Relaxed structures: IrPtGeSi

Films of IrPtGeSi with (010) faces were cut to different thicknesses. Each has the bulk's composition, and bare surfaces. Indices refer to the conventional cell of the ordered crystal (P21/m). The in-plane lattice was held at the bulk's, and all atoms relaxed.

The (010) surface of IrPtGeSi (P21/m), 3.6 Å film, relaxed in PBEsol (VASP):
8
Lattice="6.1649 -0.0001 0 -0.0572 5.4518 0 0 0 14.8069" pbc="T T F"
Ge 6.146 1.47 5.9
Si 3.043 4.117 6.447
Pt 4.743 0.005 7.419
Ir 1.463 2.722 7.41
Ir 4.645 2.73 7.397
Pt 1.365 5.447 7.388
Si 3.065 1.335 8.36
Ge -0.038 3.982 8.907

The (010) surface of IrPtGeSi (P21/m), 5.4 Å film, relaxed in PBEsol (VASP):
12
Lattice="6.1649 -0.0001 0 -0.0572 5.4518 0 0 0 16.6139" pbc="T T F"
Ge 0.387 1.771 6.464
Ir 4.28 2.656 6.554
Si 2.641 4.352 6.637
Pt 4.718 5.416 6.625
Pt 1.37 0.027 8.307
Si 3.629 1.196 8.307
Ir 1.791 2.741 8.307
Ge 5.576 3.724 8.307
Si 2.641 4.352 9.977
Pt 4.718 5.416 9.989
Ir 4.28 2.656 10.06
Ge 0.387 1.771 10.15

The (010) surface of IrPtGeSi (P21/m), 7.2 Å film, relaxed in PBEsol (VASP):
16
Lattice="6.1649 -0.0001 0 -0.0572 5.4518 0 0 0 18.4208" pbc="T T F"
Ge 0.434 1.788 6.384
Ir 4.342 2.613 6.645
Si 2.75 4.335 6.565
Pt 4.816 5.39 6.721
Pt 1.417 0.023 8.142
Ir 1.878 2.749 8.188
Si 3.649 1.124 8.378
Ge 5.632 3.712 8.379
Ge 0.476 1.74 10.042
Si 2.459 4.328 10.042
Ir 4.23 2.703 10.233
Pt 4.691 5.429 10.279
Pt 1.292 0.061 11.7
Ir 1.766 2.839 11.776
Si 3.357 1.117 11.855
Ge 5.673 3.663 12.036
